Relaxed structures: TiSn2O6

In TiSn2O6, one O atom in 24 (site 2 of 2) was replaced by N, F or Cl. All runs used one cell of 36 atoms, in which the atoms and the lattice relaxed.

TiSn2O6 (P42/mnm), relaxed in r2SCAN:
{"group": "P4_2/mnm", "cell": {"a": 4.704, "c": 9.383}, "sites": [["O", "4f", 0.2029, 0.7971, 0.5], ["O", "8j", 0.1911, 0.8089, 0.1605], ["Sn", "4e", 0, 0, 0.3338], ["Ti", "2a", 0, 0, 0]]}

TiSn2O6 (P42/mnm), relaxed in PBEsol:
{"group": "P4_2/mnm", "cell": {"a": 4.709, "c": 9.393}, "sites": [["O", "4f", 0.2035, 0.7965, 0.5], ["O", "8j", 0.1905, 0.8095, 0.1597], ["Sn", "4e", 0, 0, 0.3339], ["Ti", "2a", 0, 0, 0]]}

TiSn2O6 (P42/mnm), relaxed in r2SCAN+D3(BJ)-ATM:
{"group": "P4_2/mnm", "cell": {"a": 4.695, "c": 9.373}, "sites": [["O", "4f", 0.203, 0.797, 0.5], ["O", "8j", 0.1912, 0.8088, 0.1605], ["Sn", "4e", 0, 0, 0.3338], ["Ti", "2a", 0, 0, 0]]}

TiSn2O6 (P42/mnm), relaxed in HSE06:
{"group": "P4_2/mnm", "cell": {"a": 4.694, "c": 9.349}, "sites": [["O", "4f", 0.2029, 0.7971, 0.5], ["O", "8j", 0.1907, 0.8093, 0.1603], ["Sn", "4e", 0, 0, 0.3338], ["Ti", "2a", 0, 0, 0]]}

TiSn2O6 (P42/mnm), relaxed in r2SCANh:
{"group": "P4_2/mnm", "cell": {"a": 4.687, "c": 9.35}, "sites": [["O", "4f", 0.2029, 0.7971, 0.5], ["O", "8j", 0.1912, 0.8088, 0.1605], ["Sn", "4e", 0, 0, 0.3338], ["Ti", "2a", 0, 0, 0]]}

N substituting for O (site 2 of 2) in TiSn2O6 (P42/mnm), 1 in 24, spin-polarized, relaxed in r2SCAN:
36
Lattice="-4.705 4.705 0 -4.7191 -4.7191 -0.0102 4.7222 0.0172 9.4133" pbc="T T T"
O -6.112 -1.407 -0.005
Ti -0.001 -0.001 0.003
O -3.311 1.394 0.006
Sn -2.363 -2.363 1.539
O -3.815 -0.902 1.501
O -5.607 0.889 1.501
O -0.915 0.891 1.49
O -3.814 3.79 1.49
Sn -2.35 2.355 1.564
Sn -4.708 -0.003 3.124
Sn -0.017 -0.017 3.139
N -3.269 -3.269 3.21
O -6.166 -1.461 3.184
O -1.446 -1.446 3.185
O -3.252 1.453 3.192
O -3.748 -0.961 4.684
O 0.947 -0.973 4.721
O -0.973 0.947 4.721
O -5.666 0.957 4.684
Ti -2.359 2.346 4.706
Ti -2.288 -2.288 4.75
O -3.259 1.446 6.211
O 1.486 1.486 6.227
O -1.448 3.257 6.206
O -1.427 -1.427 6.253
Sn -4.715 -0.01 6.263
Sn 0.037 0.037 6.27
Sn -2.348 2.357 7.836
O -0.906 -3.813 7.885
Sn -2.35 -2.35 7.859
O -3.813 -0.906 7.885
O 0.918 -0.881 7.898
O -0.881 0.918 7.898
Ti 0.013 0.013 9.401
O -3.308 1.397 9.379
O -1.394 3.311 9.402

N substituting for O (site 2 of 2) in TiSn2O6 (P42/mnm), 1 in 24, spin-polarized, relaxed in PBEsol:
36
Lattice="-4.7108 4.7108 0 -4.72 -4.72 -0.0109 4.7263 0.0155 9.4244" pbc="T T T"
O -6.113 -1.402 -0.008
Ti -0.005 -0.005 0.005
O -3.317 1.394 0.008
Sn -2.372 -2.372 1.545
O -3.822 -0.898 1.494
O -5.608 0.889 1.494
O -0.91 0.892 1.484
O -3.819 3.801 1.484
Sn -2.352 2.359 1.565
Sn -4.711 -0.001 3.125
Sn -0.009 -0.009 3.144
N -3.263 -3.263 3.232
O -6.173 -1.462 3.195
O -1.446 -1.446 3.191
O -3.252 1.459 3.201
Ti -2.285 -2.285 4.75
O -3.745 -0.96 4.686
O 0.951 -0.978 4.727
O -5.671 0.965 4.686
O -0.978 0.951 4.727
Ti -2.362 2.349 4.71
O -3.26 1.451 6.211
O 1.491 1.491 6.223
O -1.455 3.256 6.205
O -1.428 -1.428 6.255
Sn -4.72 -0.009 6.271
Sn 0.039 0.039 6.276
Sn -2.35 2.36 7.848
O -0.904 -3.821 7.901
Sn -2.351 -2.351 7.867
O -3.821 -0.904 7.901
O 0.919 -0.877 7.914
O -0.877 0.919 7.914
Ti 0.013 0.013 9.41
O -3.316 1.395 9.388
O -1.396 3.315 9.419

N substituting for O (site 2 of 2) in TiSn2O6 (P42/mnm), 1 in 24, spin-polarized, relaxed in r2SCAN+D3(BJ)-ATM:
36
Lattice="-4.6957 4.6957 0 -4.7098 -4.7098 -0.0099 4.7126 0.0169 9.4023" pbc="T T T"
O -6.099 -1.404 -0.005
Ti -0.001 -0.001 0.003
O -3.305 1.39 0.006
Sn -2.359 -2.359 1.538
O -3.808 -0.901 1.499
O -5.596 0.888 1.499
O -0.913 0.89 1.489
O -3.806 3.783 1.489
Sn -2.345 2.35 1.562
Sn -4.698 -0.003 3.12
Sn -0.017 -0.017 3.136
N -3.263 -3.263 3.207
O -6.154 -1.458 3.181
O -1.443 -1.443 3.18
O -3.246 1.45 3.188
Ti -2.284 -2.284 4.744
O -3.741 -0.96 4.678
O 0.945 -0.972 4.716
O -0.972 0.945 4.716
O -5.656 0.955 4.678
Ti -2.354 2.342 4.7
O -1.423 -1.423 6.247
O -3.253 1.443 6.204
O 1.482 1.482 6.219
O -1.445 3.25 6.198
Sn -4.706 -0.01 6.256
Sn 0.037 0.037 6.263
Sn -2.346 -2.346 7.85
Sn -2.343 2.353 7.827
O -0.905 -3.805 7.876
O -3.805 -0.905 7.876
O 0.917 -0.879 7.889
O -0.879 0.917 7.889
Ti 0.013 0.013 9.39
O -3.302 1.393 9.369
O -1.391 3.305 9.391

N substituting for O (site 2 of 2) in TiSn2O6 (P42/mnm), 1 in 24, spin-polarized, relaxed in HSE06:
36
Lattice="-4.6945 4.6945 0 -4.71 -4.71 -0.0105 4.7128 0.0183 9.3794" pbc="T T T"
O -6.1 -1.405 -0.005
Ti 0 0 0.003
O -3.305 1.39 0.005
Sn -2.358 -2.358 1.532
O -3.81 -0.898 1.493
O -5.593 0.885 1.493
O -0.912 0.886 1.483
O -3.809 3.783 1.483
Sn -2.345 2.349 1.559
Sn -4.697 -0.003 3.114
Sn -0.019 -0.019 3.128
N -3.263 -3.263 3.193
O -6.156 -1.461 3.173
O -1.446 -1.446 3.177
O -3.243 1.452 3.183
Ti -2.283 -2.283 4.736
O -3.741 -0.961 4.668
O 0.946 -0.97 4.704
O -0.97 0.946 4.704
O -5.655 0.953 4.668
Ti -2.352 2.342 4.69
O -1.426 -1.426 6.226
Sn -4.704 -0.009 6.24
Sn 0.038 0.038 6.247
O -3.249 1.446 6.186
O 1.485 1.485 6.204
O -1.446 3.249 6.182
Sn -2.345 -2.345 7.831
Sn -2.342 2.353 7.807
O -0.901 -3.806 7.859
O -3.806 -0.901 7.859
O 0.914 -0.877 7.871
O -0.877 0.914 7.871
O -3.301 1.394 9.345
Ti 0.014 0.014 9.368
O -1.39 3.304 9.367

N substituting for O (site 2 of 2) in TiSn2O6 (P42/mnm), 1 in 24, spin-polarized, relaxed in r2SCANh:
36
Lattice="-4.6877 4.6877 0 -4.7032 -4.7032 -0.0099 4.7054 0.0176 9.3798" pbc="T T T"
O -6.091 -1.403 -0.004
Ti 0 0 0.002
O -3.3 1.388 0.005
Sn -2.353 -2.353 1.533
O -3.802 -0.899 1.496
O -5.587 0.886 1.496
O -0.912 0.887 1.486
O -3.801 3.775 1.486
Sn -2.342 2.346 1.559
Sn -4.691 -0.003 3.114
Sn -0.019 -0.019 3.128
N -3.26 -3.26 3.194
O -6.144 -1.457 3.172
O -1.442 -1.442 3.174
O -3.241 1.447 3.18
Ti -2.281 -2.281 4.735
O -3.737 -0.96 4.668
O 0.943 -0.969 4.704
O -0.969 0.943 4.704
O -5.647 0.951 4.668
Ti -2.349 2.338 4.69
O -1.422 -1.422 6.231
Sn -4.698 -0.01 6.241
Sn 0.037 0.037 6.248
O -3.247 1.441 6.19
O 1.48 1.48 6.206
O -1.442 3.246 6.184
Sn -2.342 -2.342 7.831
Sn -2.339 2.349 7.807
O -0.903 -3.798 7.857
O -3.798 -0.903 7.857
O 0.914 -0.878 7.869
O -0.878 0.914 7.869
O -3.296 1.392 9.347
Ti 0.013 0.013 9.368
O -1.388 3.3 9.367

F substituting for O (site 2 of 2) in TiSn2O6 (P42/mnm), 1 in 24, spin-polarized, relaxed in r2SCAN:
36
Lattice="-4.6857 4.6857 0 -4.7288 -4.7288 0.0037 4.7036 0.0179 9.4501" pbc="T T T"
O -6.117 -1.431 0.029
O -3.306 1.379 0.032
Sn -2.316 -2.316 1.489
O -3.817 -0.946 1.541
O -5.632 0.869 1.541
O -0.893 0.89 1.551
Sn -2.344 2.341 1.592
O -3.796 3.793 1.551
Sn -0.102 -0.102 3.146
F -3.31 -3.31 3.171
O -6.168 -1.482 3.219
O -1.533 -1.533 3.196
Sn -4.71 -0.024 3.155
O -3.253 1.432 3.218
O -3.763 -0.996 4.718
O 0.938 -0.927 4.703
O -5.682 0.923 4.718
O -0.927 0.938 4.703
Ti -2.34 2.345 4.714
Ti -2.3 -2.3 4.858
O -3.251 1.434 6.218
O -1.442 3.244 6.226
O -1.443 -1.443 6.275
Sn -4.712 -0.026 6.292
Sn 0.032 0.032 6.297
O 1.478 1.478 6.277
Sn -2.348 2.338 7.846
O -0.903 -3.794 7.919
Sn -2.371 -2.372 7.933
O -3.794 -0.903 7.919
O 0.893 -0.898 7.92
O -0.898 0.893 7.92
Ti -4.686 -0.001 9.438
Ti -0.011 -0.011 9.445
O -3.287 1.399 9.449
O -1.369 3.317 9.399

F substituting for O (site 2 of 2) in TiSn2O6 (P42/mnm), 1 in 24, spin-polarized, relaxed in PBEsol:
36
Lattice="-4.6895 4.6895 0 -4.7342 -4.7342 0.0035 4.7084 0.0189 9.4627" pbc="T T T"
O -6.119 -1.43 0.03
O -3.314 1.376 0.033
Sn -2.316 -2.316 1.488
O -3.825 -0.942 1.53
O -5.631 0.865 1.53
O -0.89 0.884 1.54
O -3.806 3.799 1.54
Sn -2.346 2.343 1.594
F -3.309 -3.309 3.189
O -6.177 -1.487 3.228
O -1.541 -1.541 3.213
Sn -0.104 -0.104 3.153
Sn -4.714 -0.025 3.159
O -3.253 1.437 3.229
O -3.761 -1.002 4.723
O 0.942 -0.931 4.71
O -5.691 0.929 4.723
O -0.931 0.942 4.71
Ti -2.342 2.347 4.721
Ti -2.301 -2.301 4.867
O -3.252 1.437 6.219
O -1.446 3.244 6.227
O -1.449 -1.449 6.275
Sn -4.717 -0.028 6.299
Sn 0.034 0.034 6.304
O 1.485 1.485 6.275
O -0.9 -3.801 7.943
Sn -2.375 -2.375 7.949
O -3.801 -0.9 7.943
O 0.889 -0.894 7.939
O -0.894 0.889 7.939
Sn -2.351 2.339 7.857
O -1.366 3.324 9.409
Ti -4.691 -0.001 9.451
Ti -0.01 -0.01 9.458
O -3.294 1.396 9.462

F substituting for O (site 2 of 2) in TiSn2O6 (P42/mnm), 1 in 24, spin-polarized, relaxed in r2SCAN+D3(BJ)-ATM:
36
Lattice="-4.6765 4.6765 0 -4.7187 -4.7187 0.0037 4.694 0.0175 9.4393" pbc="T T T"
O -6.103 -1.427 0.029
O -3.3 1.376 0.032
Sn -2.31 -2.31 1.488
O -3.809 -0.944 1.54
O -5.621 0.867 1.54
O -0.891 0.89 1.55
O -3.787 3.785 1.55
Sn -2.34 2.337 1.59
Sn -0.101 -0.101 3.143
F -3.303 -3.303 3.168
O -6.155 -1.478 3.215
O -1.529 -1.529 3.192
Sn -4.7 -0.024 3.152
O -3.247 1.429 3.215
O -3.755 -0.995 4.712
O 0.938 -0.925 4.697
O -5.672 0.921 4.712
O -0.925 0.938 4.697
Ti -2.336 2.341 4.709
Ti -2.296 -2.296 4.851
O -3.245 1.431 6.21
O -1.439 3.237 6.219
O -1.439 -1.439 6.269
Sn -4.703 -0.026 6.285
Sn 0.031 0.031 6.29
O 1.473 1.473 6.271
Sn -2.344 2.333 7.838
O -0.901 -3.786 7.91
Sn -2.366 -2.366 7.923
O -3.786 -0.901 7.91
O 0.891 -0.897 7.911
O -0.897 0.891 7.911
Ti -4.677 0 9.427
Ti -0.011 -0.011 9.434
O -3.28 1.396 9.438
O -1.366 3.311 9.388

F substituting for O (site 2 of 2) in TiSn2O6 (P42/mnm), 1 in 24, spin-polarized, relaxed in HSE06:
36
Lattice="-4.6709 4.6709 0 -4.7332 -4.7332 0.0025 4.6995 0.0286 9.4238" pbc="T T T"
O -6.108 -1.437 0.028
O -3.307 1.364 0.033
Sn -2.32 -2.32 1.474
O -3.82 -0.94 1.526
O -5.61 0.851 1.526
O -0.915 0.899 1.607
Sn -2.339 2.332 1.603
O -3.772 3.756 1.607
Sn -0.109 -0.109 3.143
F -3.307 -3.307 3.162
O -1.551 -1.551 3.192
O -6.16 -1.489 3.238
Sn -4.704 -0.033 3.152
O -3.25 1.421 3.241
O -3.752 -1.001 4.699
O 0.931 -0.928 4.702
O -5.672 0.919 4.699
O -0.928 0.931 4.702
Ti -2.333 2.338 4.708
Ti -2.286 -2.286 4.856
O -1.436 -1.436 6.212
O -3.232 1.438 6.196
O 1.483 1.483 6.212
O -1.443 3.228 6.201
Sn -4.705 -0.034 6.277
Sn 0.044 0.044 6.274
O -0.932 -3.768 7.828
O -3.768 -0.932 7.828
Sn -2.34 2.331 7.83
Sn -2.38 -2.38 7.909
O 0.882 -0.881 7.902
O -0.881 0.882 7.902
Ti -4.684 -0.013 9.421
Ti -0.014 -0.014 9.421
O -3.262 1.409 9.419
O -1.375 3.296 9.368

F substituting for O (site 2 of 2) in TiSn2O6 (P42/mnm), 1 in 24, spin-polarized, relaxed in r2SCANh:
36
Lattice="-4.6828 4.6828 0 -4.7056 -4.7056 0.0075 4.6867 0.0039 9.405" pbc="T T T"
O -6.093 -1.41 0.037
O -3.298 1.385 0.033
Sn -2.298 -2.298 1.479
O -3.809 -0.928 1.527
O -5.611 0.874 1.527
O -0.887 0.896 1.526
O -3.787 3.796 1.526
Sn -2.342 2.341 1.575
F -3.304 -3.304 3.108
O -1.509 -1.509 3.13
Sn -0.106 -0.106 3.127
Sn -4.695 -0.012 3.148
O -6.152 -1.469 3.204
O -3.242 1.441 3.202
O -3.773 -0.975 4.698
O 0.944 -0.928 4.676
O -5.658 0.91 4.698
O -0.928 0.944 4.676
Ti -2.335 2.347 4.687
Ti -2.331 -2.331 4.801
O -3.242 1.441 6.191
O -1.45 3.233 6.202
O -1.43 -1.43 6.306
Sn -4.699 -0.016 6.257
Sn 0.009 0.009 6.281
O 1.436 1.436 6.319
Sn -2.348 2.334 7.814
O -0.881 -3.794 7.906
Sn -2.354 -2.354 7.882
O -3.794 -0.881 7.906
O 0.891 -0.909 7.924
O -0.909 0.891 7.924
O -1.37 3.313 9.349
Ti -4.674 0.009 9.384
Ti -0.01 -0.01 9.4
O -3.283 1.4 9.408

Cl substituting for O (site 2 of 2) in TiSn2O6 (P42/mnm), 1 in 24, spin-polarized, relaxed in r2SCAN:
36
Lattice="-4.676 4.676 0 -4.827 -4.827 -0.0082 4.7596 0.0836 9.5125" pbc="T T T"
O -6.186 -1.51 0.05
O -3.313 1.363 0.024
Sn -2.308 -2.308 1.369
O -3.827 -0.944 1.522
O -5.62 0.849 1.522
O -0.967 0.811 1.54
O -3.865 3.709 1.54
Sn -2.34 2.336 1.609
Cl -3.43 -3.43 3.224
O -6.233 -1.556 3.235
O -1.629 -1.629 3.207
Sn -0.255 -0.255 3.163
Sn -4.743 -0.067 3.171
O -3.256 1.42 3.238
Ti -2.346 2.33 4.743
O -3.753 -0.984 4.77
O 0.856 -1.008 4.758
O -5.661 0.923 4.77
O -1.008 0.856 4.758
Ti -2.275 -2.275 5.007
O -1.401 3.275 6.213
Sn -4.737 -0.061 6.337
Sn 0.07 0.07 6.337
O -3.251 1.425 6.261
O 1.546 1.546 6.319
O -1.44 -1.44 6.4
Sn -2.321 2.355 7.839
O 0.924 -0.863 7.949
O -0.863 0.924 7.949
O -0.938 -3.821 7.958
Sn -2.4 -2.4 8.026
O -3.821 -0.938 7.958
O -1.318 3.358 9.365
Ti -4.688 -0.011 9.489
Ti 0.026 0.026 9.502
O -3.278 1.398 9.464

Cl substituting for O (site 2 of 2) in TiSn2O6 (P42/mnm), 1 in 24, spin-polarized, relaxed in PBEsol:
36
Lattice="-4.6821 4.6821 0 -4.8271 -4.8271 -0.0092 4.7636 0.0815 9.522" pbc="T T T"
O -6.182 -1.5 0.05
O -3.321 1.361 0.027
Sn -2.309 -2.309 1.365
O -3.836 -0.939 1.5
O -5.621 0.846 1.5
O -0.956 0.811 1.522
O -3.871 3.726 1.522
Sn -2.339 2.344 1.61
Cl -3.426 -3.426 3.231
O -6.238 -1.556 3.24
O -1.636 -1.636 3.211
Sn -0.257 -0.257 3.168
Sn -4.746 -0.064 3.174
O -3.255 1.427 3.242
Ti -2.347 2.336 4.745
O -3.751 -0.989 4.774
O 0.863 -1.009 4.761
O -5.671 0.931 4.774
O -1.009 0.863 4.761
Ti -2.281 -2.281 5.011
O -1.406 3.276 6.217
Sn -4.74 -0.058 6.342
Sn 0.068 0.068 6.342
O -3.252 1.43 6.264
O 1.548 1.548 6.329
O -1.442 -1.442 6.404
Sn -2.324 2.358 7.845
O -0.929 -3.828 7.988
Sn -2.397 -2.397 8.036
O -3.828 -0.929 7.988
O 0.92 -0.859 7.976
O -0.859 0.92 7.976
O -1.316 3.366 9.372
Ti -4.687 -0.005 9.499
Ti 0.031 0.031 9.511
O -3.288 1.394 9.471

Cl substituting for O (site 2 of 2) in TiSn2O6 (P42/mnm), 1 in 24, spin-polarized, relaxed in r2SCAN+D3(BJ)-ATM:
36
Lattice="-4.666 4.666 0 -4.8149 -4.8149 -0.0084 4.7487 0.0827 9.501" pbc="T T T"
O -3.307 1.359 0.024
O -6.17 -1.504 0.05
Sn -2.301 -2.301 1.367
O -3.818 -0.942 1.52
O -5.608 0.848 1.52
O -0.966 0.809 1.538
O -3.857 3.7 1.538
Sn -2.335 2.331 1.607
Cl -3.421 -3.421 3.22
O -6.217 -1.551 3.23
O -1.625 -1.625 3.202
Sn -0.254 -0.254 3.16
Sn -4.731 -0.065 3.167
O -3.25 1.416 3.233
Ti -2.339 2.327 4.736
O -3.743 -0.982 4.763
O 0.854 -1.007 4.752
O -5.648 0.923 4.763
O -1.007 0.854 4.752
Ti -2.269 -2.269 4.999
O -1.397 3.269 6.206
Sn -4.725 -0.059 6.329
Sn 0.069 0.069 6.33
O -3.244 1.422 6.254
O 1.541 1.541 6.312
O -1.435 -1.435 6.395
Sn -2.317 2.349 7.829
O -0.935 -3.811 7.948
O -3.811 -0.935 7.948
O 0.922 -0.862 7.94
O -0.862 0.922 7.94
Sn -2.395 -2.395 8.015
O -1.314 3.352 9.352
Ti -4.676 -0.01 9.477
Ti 0.023 0.023 9.49
O -3.271 1.395 9.453

Cl substituting for O (site 2 of 2) in TiSn2O6 (P42/mnm), 1 in 24, spin-polarized, relaxed in HSE06:
36
Lattice="-4.6648 4.6648 0 -4.8258 -4.8258 -0.0073 4.7525 0.0877 9.4784" pbc="T T T"
O -3.319 1.346 0.014
O -6.178 -1.514 0.055
Sn -2.303 -2.303 1.36
O -3.83 -0.932 1.503
O -5.597 0.835 1.503
O -1.003 0.809 1.597
Sn -2.331 2.334 1.621
O -3.856 3.662 1.597
Cl -3.428 -3.428 3.199
O -6.219 -1.554 3.247
O -1.64 -1.64 3.203
Sn -0.262 -0.262 3.156
Sn -4.74 -0.075 3.168
O -3.258 1.407 3.261
O -3.753 -0.99 4.745
O -5.655 0.912 4.745
Ti -2.348 2.317 4.734
O 0.86 -0.998 4.751
O -0.998 0.86 4.751
Ti -2.279 -2.279 4.99
O -3.233 1.431 6.236
O -1.409 3.255 6.193
O -1.432 -1.432 6.335
Sn -4.736 -0.071 6.315
Sn 0.076 0.076 6.309
O 1.542 1.542 6.26
Sn -2.317 2.347 7.82
O -0.962 -3.798 7.869
O -3.798 -0.962 7.869
O 0.909 -0.849 7.936
O -0.849 0.909 7.936
Sn -2.39 -2.39 7.992
O -1.322 3.343 9.327
O -3.247 1.418 9.427
Ti -4.685 -0.02 9.46
Ti 0.047 0.047 9.468
